Relaxed structures: TiSi2

Films of TiSi2 with (001) faces were cut to different thicknesses. Each has the bulk's composition, and bare surfaces. The in-plane lattice was held at the bulk's, and all atoms relaxed.

The (001) surface of TiSi2 (Cmcm), 10.6 Å film, relaxed in LDA (GPAW):
18
Lattice="6.867 -0.0003 0 -0.888 3.3778 0 0 0 21.8425" pbc="T T F"
Si 0.174 1.851 6.4
Si 3.202 0.842 6.501
Ti 4.683 3.037 6.585
Si 2.759 2.531 8.198
Ti 1.283 0.337 8.258
Si 5.669 1.49 8.27
Si 3.193 0.839 10.031
Si 0.326 1.891 10.034
Ti 4.667 3.033 10.044
Ti 1.312 0.345 11.799
Si 5.653 1.486 11.808
Si 2.786 2.538 11.811
Si 3.22 0.846 13.644
Si 0.31 1.887 13.572
Ti 4.696 3.04 13.585
Ti 1.296 0.341 15.257
Si 2.777 2.536 15.341
Si 5.805 1.526 15.443
